Relaxed structures: Nb3Te

In Nb3Te, every Te atom was replaced by S or Se. Each began in the structure of Nb3Te, and the atoms and the lattice relaxed within its symmetry.

Nb3Te (Pm-3n), relaxed in r2SCAN+rVV10 (VASP):
{"group": "Pm-3n", "cell": {"a": 5.284}, "sites": [["Nb", "6c", 0, 0.5, 0.25], ["Te", "2a", 0, 0, 0]]}

Nb3Te (Pm-3n), relaxed in MS-B86bl (VASP):
{"group": "Pm-3n", "cell": {"a": 5.249}, "sites": [["Nb", "6c", 0, 0.5, 0.25], ["Te", "2a", 0, 0, 0]]}

Nb3S (Pm-3n), unstable to distortion according to a learned potential, relaxed in MS-B86bl (VASP):
{"group": "Pm-3n", "cell": {"a": 5.04}, "sites": [["Nb", "6c", 0, 0.5, 0.25], ["S", "2a", 0, 0, 0]]}

Nb3Se (Pm-3n), relaxed in AM05 (VASP):
{"group": "Pm-3n", "cell": {"a": 5.111}, "sites": [["Nb", "6c", 0, 0.5, 0.25], ["Se", "2a", 0, 0, 0]]}

Nb3Se (Pm-3n), relaxed in r2SCAN+rVV10 (VASP):
{"group": "Pm-3n", "cell": {"a": 5.16}, "sites": [["Nb", "6c", 0, 0.5, 0.25], ["Se", "2a", 0, 0, 0]]}

Nb3Se (Pm-3n), relaxed in MS-B86bl (VASP):
{"group": "Pm-3n", "cell": {"a": 5.122}, "sites": [["Nb", "6c", 0, 0.5, 0.25], ["Se", "2a", 0, 0, 0]]}

Nb3Se (Pm-3n), relaxed in HSE06 (our DFT code):
{"group": "Pm-3n", "cell": {"a": 5.111}, "sites": [["Nb", "6c", 0, 0.5, 0.25], ["Se", "2a", 0, 0, 0]]}

Nb3Se (Pm-3n), held on the lattice of Nb3Te, relaxed in r2SCAN (our DFT code):
{"group": "Pm-3n", "cell": {"a": 5.269}, "sites": [["Nb", "6c", 0, 0.5, 0.25], ["Se", "2a", 0, 0, 0]]}

Nb3Se (Pm-3n), held on the lattice of Nb3Te, relaxed in PBEsol (our DFT code):
{"group": "Pm-3n", "cell": {"a": 5.225}, "sites": [["Nb", "6c", 0, 0.5, 0.25], ["Se", "2a", 0, 0, 0]]}

Nb3Se (Pm-3n), held on the lattice of Nb3Te, relaxed in MS-B86bl (VASP):
{"group": "Pm-3n", "cell": {"a": 5.249}, "sites": [["Nb", "6c", 0, 0.5, 0.25], ["Se", "2a", 0, 0, 0]]}

Nb3Se (Pm-3n), held on the lattice of Nb3Te, relaxed in HSE06 (our DFT code):
{"group": "Pm-3n", "cell": {"a": 5.236}, "sites": [["Nb", "6c", 0, 0.5, 0.25], ["Se", "2a", 0, 0, 0]]}
